Relaxed structures: Ca4MgAg3

One point defect at a time was put into Ca4MgAg3: Ag-on-Mg antisite; O interstitial. The perfect cell has 32 atoms. Its lattice was held, and the atoms relaxed.

Ca4MgAg3 (P4/mmm), relaxed in r2SCAN+D3(BJ)-ATM:
{"group": "P4/mmm", "cell": {"a": 5.232, "c": 7.537}, "sites": [["Ag", "1b", 0, 0, 0.5], ["Ag", "1c", 0.5, 0.5, 0], ["Ag", "1d", 0.5, 0.5, 0.5], ["Ca", "4i", 0, 0.5, 0.2608], ["Mg", "1a", 0, 0, 0]]}

A neutral Ag-on-Mg antisite in Ca4MgAg3 (P4/mmm), 32-atom cell, relaxed in r2SCAN:
{"group": "I4/mmm", "cell": {"a": 10.53, "c": 15.22}, "sites": [["Ag", "2a", 0, 0, 0], ["Ag", "4d", 0, 0.5, 0.25], ["Ag", "4e", 0, 0, 0.2557], ["Ag", "8f", 0.25, 0.25, 0.25], ["Ag", "8h", 0.2416, 0.2416, 0.5], ["Ca", "16n", 0, 0.2429, 0.1257], ["Ca", "16n", 0, 0.2523, 0.3674], ["Mg", "2b", 0, 0, 0.5], ["Mg", "4c", 0, 0.5, 0]]}

A neutral Ag-on-Mg antisite in Ca4MgAg3 (P4/mmm), 32-atom cell, relaxed in PBEsol:
{"group": "I4/mmm", "cell": {"a": 10.379, "c": 15.086}, "sites": [["Ag", "2a", 0, 0, 0], ["Ag", "4d", 0, 0.5, 0.25], ["Ag", "4e", 0, 0, 0.255], ["Ag", "8f", 0.25, 0.25, 0.25], ["Ag", "8h", 0.2422, 0.2422, 0.5], ["Ca", "16n", 0, 0.243, 0.1261], ["Ca", "16n", 0, 0.2521, 0.3671], ["Mg", "2b", 0, 0, 0.5], ["Mg", "4c", 0, 0.5, 0]]}

A neutral Ag-on-Mg antisite in Ca4MgAg3 (P4/mmm), 32-atom cell, relaxed in r2SCAN+D3(BJ)-ATM:
{"group": "I4/mmm", "cell": {"a": 10.465, "c": 15.074}, "sites": [["Ag", "2a", 0, 0, 0], ["Ag", "4d", 0, 0.5, 0.25], ["Ag", "4e", 0, 0, 0.2559], ["Ag", "8f", 0.25, 0.25, 0.25], ["Ag", "8h", 0.242, 0.242, 0.5], ["Ca", "16n", 0, 0.2429, 0.1257], ["Ca", "16n", 0, 0.2523, 0.3676], ["Mg", "2b", 0, 0, 0.5], ["Mg", "4c", 0, 0.5, 0]]}

A neutral O interstitial in Ca4MgAg3 (P4/mmm), 32-atom cell, relaxed in r2SCAN:
{"group": "I4mm", "cell": {"a": 10.53, "c": 15.22}, "sites": [["Ag", "2a", 0, 0, 0.2224], ["Ag", "2a", 0, 0, 0.7474], ["Ag", "4b", 0, 0.5, 0.2728], ["Ag", "8c", 0.2494, 0.2494, 0.2578], ["Ag", "8c", 0.2497, 0.2497, 0.5077], ["Ca", "8d", 0, 0.2275, 0.3771], ["Ca", "8d", 0, 0.2454, 0.8772], ["Ca", "8d", 0, 0.256, 0.6398], ["Ca", "8d", 0, 0.2612, 0.1362], ["Mg", "2a", 0, 0, 0.021], ["Mg", "2a", 0, 0, 0.5205], ["Mg", "4b", 0, 0.5, 0.4935], ["O", "2a", 0, 0, 0.3912]]}

A neutral O interstitial in Ca4MgAg3 (P4/mmm), 32-atom cell, relaxed in PBEsol:
{"group": "I4mm", "cell": {"a": 10.379, "c": 15.086}, "sites": [["Ag", "2a", 0, 0, 0.2239], ["Ag", "2a", 0, 0, 0.7473], ["Ag", "4b", 0, 0.5, 0.2721], ["Ag", "8c", 0.2496, 0.2496, 0.2575], ["Ag", "8c", 0.2498, 0.2498, 0.508], ["Ca", "8d", 0, 0.2285, 0.3766], ["Ca", "8d", 0, 0.2452, 0.8769], ["Ca", "8d", 0, 0.2562, 0.6403], ["Ca", "8d", 0, 0.2609, 0.1365], ["Mg", "2a", 0, 0, 0.0207], ["Mg", "2a", 0, 0, 0.5218], ["Mg", "4b", 0, 0.5, 0.4939], ["O", "2a", 0, 0, 0.3904]]}

A neutral O interstitial in Ca4MgAg3 (P4/mmm), 32-atom cell, relaxed in r2SCAN+D3(BJ)-ATM:
{"group": "I4mm", "cell": {"a": 10.465, "c": 15.074}, "sites": [["Ag", "2a", 0, 0, 0.208], ["Ag", "2a", 0, 0, 0.7316], ["Ag", "4b", 0, 0.5, 0.2578], ["Ag", "8c", 0.2495, 0.2495, 0.2426], ["Ag", "8c", 0.2497, 0.2497, 0.4926], ["Ca", "8d", 0, 0.2281, 0.3621], ["Ca", "8d", 0, 0.2449, 0.8623], ["Ca", "8d", 0, 0.2566, 0.6245], ["Ca", "8d", 0, 0.2614, 0.1209], ["Mg", "2a", 0, 0, 0.0063], ["Mg", "2a", 0, 0, 0.5059], ["Mg", "4b", 0, 0.5, 0.4781], ["O", "2a", 0, 0, 0.3755]]}
